Relaxed structures: CdZn2O3

Films of CdZn2O3 with (010) faces were cut to different thicknesses. Each has the bulk's composition, and bare surfaces. Indices refer to the conventional cell of the ordered crystal (Imm2). The in-plane lattice was held at the bulk's, and all atoms relaxed.

CdZn2O3 (Imm2), relaxed in PBEsol (VASP):
{"group": "Imm2", "cell": {"a": 3.312, "b": 10.045, "c": 4.741}, "sites": [["Cd", "2a", 0, 0, 0.9931], ["O", "2b", 0, 0.5, 0.7957], ["O", "4d", 0, 0.1804, 0.7301], ["Zn", "4d", 0, 0.3301, 0.0005]]}

The (010) surface of CdZn2O3 (Imm2), 5.0 Å film, relaxed in PBEsol (VASP):
6
Lattice="4.7411 0 0 0 3.3115 0 0 0 16.6054" pbc="T T F"
O 0.975 1.656 6.498
Zn 0.196 0 6.798
O 3.672 0 8.303
Cd 2.283 1.656 8.303
Zn 0.196 0 9.807
O 0.975 1.656 10.107

The (010) surface of CdZn2O3 (Imm2), 10.0 Å film, relaxed in PBEsol (VASP):
12
Lattice="4.7411 0 0 0 3.3115 0 0 0 21.6134" pbc="T T F"
O 1.001 1.656 6.48
Zn 0.232 0 6.83
Cd 2.316 1.656 8.242
O 3.72 0 8.314
Zn 4.71 0 10.033
O 1.059 1.656 10.085
O 3.429 0 11.529
Zn 2.34 1.656 11.58
O 1.349 1.656 13.299
Cd 4.686 0 13.371
Zn 2.603 1.656 14.784
O 3.371 0 15.134

The (010) surface of CdZn2O3 (Imm2), 15.0 Å film, relaxed in PBEsol (VASP):
18
Lattice="4.7411 0 0 0 3.3115 0 0 0 26.6213" pbc="T T F"
O 1.019 1.656 6.47
Zn 0.247 0 6.812
Cd 2.327 1.656 8.241
O 3.733 0 8.295
Zn 4.724 0 10.011
O 1.071 1.656 10.082
O 3.433 0 11.5
Zn 2.343 1.656 11.596
Cd 4.683 0 13.311
O 1.377 1.656 13.311
Zn 2.343 1.656 15.026
O 3.433 0 15.122
O 1.071 1.656 16.539
Zn 4.724 0 16.611
O 3.733 0 18.327
Cd 2.327 1.656 18.381
Zn 0.247 0 19.81
O 1.019 1.656 20.151

The (010) surface of CdZn2O3 (Imm2), 20.0 Å film, relaxed in PBEsol (VASP):
24
Lattice="4.7411 0 0 0 3.3115 0 0 0 31.6293" pbc="T T F"
O 1.026 1.656 6.464
Zn 0.255 0 6.808
Cd 2.335 1.656 8.232
O 3.741 0 8.289
Zn 4.732 0 10.005
O 1.079 1.656 10.073
O 3.442 0 11.494
Zn 2.351 1.656 11.584
Cd 4.687 0 13.309
O 1.381 1.656 13.295
Zn 2.35 1.656 15.005
O 3.438 0 15.119
O 1.067 1.656 16.51
Zn 4.721 0 16.624
O 3.752 0 18.334
Cd 2.317 1.656 18.32
Zn 4.722 0 20.045
O 1.071 1.656 20.136
O 3.449 0 21.556
Zn 2.361 1.656 21.624
O 1.37 1.656 23.34
Cd 4.706 0 23.397
Zn 2.626 1.656 24.822
O 3.396 0 25.166
